Computed properties of MnFe2Pt2Ni7 (Pmm2)

The starting structure is that of Ni3Fe (Pm-3m), with 1/3 of the Fe replaced by Mn and 2/9 of the Ni replaced by Pt in one ordered arrangement.

We optimised the atoms and lattice with plane-wave PBE, keeping the symmetry. For comparison we relaxed it with the machine-learned potential MACE-MPA-0.

Computing times, on virtual CPUs of a shared Intel Xeon (Granite Rapids) server
Method | k-points | One run
PBE | 8×8×3 | 76 s on 16 CPUs
MACE-MPA-0 | n/a | under 1 s on 1 CPU
One run is the wall time to compute the 12-atom cell from scratch, at fixed geometry with those k-points, plus any analysis of its bands, orbitals and charges, which differs between methods.

The density of states is a broadened average over interpolated bands, and can be 20% or more from the value at the Fermi level itself. The formation energy's elemental references include antiferromagnetic fcc Mn. Bulk MnFe2Pt2Ni7 was computed with parallel spins. At its relaxed geometry under PBE, one antiparallel start ends within 15 meV per magnetic atom, so the true order is left open.

The crystal is orthorhombic (Pmm2). Its primitive cell in POSCAR format:
MnFe2Pt2Ni7
1.0
3.6708 0 0
0 3.6427 0
0 0 10.8879
Mn Fe Ni Pt
1 2 7 2
Direct
0 0 0.6755
0 0 0.0041
0 0 0.3194
0 0.5 0.1621
0.5 0.5 0.0058
0.5 0 0.1622
0.5 0.5 0.3197
0.5 0 0.4876
0 0.5 0.8499
0.5 0 0.85
0 0.5 0.4877
0.5 0.5 0.676

Method | Formation energy (eV/atom) | Bulk modulus (GPa) | Density of states within 0.4 eV of E_F (states/eV per atom)
PBE | −0.158 | n/a | 0.80
MACE-MPA-0 | −0.168 | 206 | n/a

At 0 K, MACE-MPA-0 finds no imaginary vibration in a supercell of 48 atoms.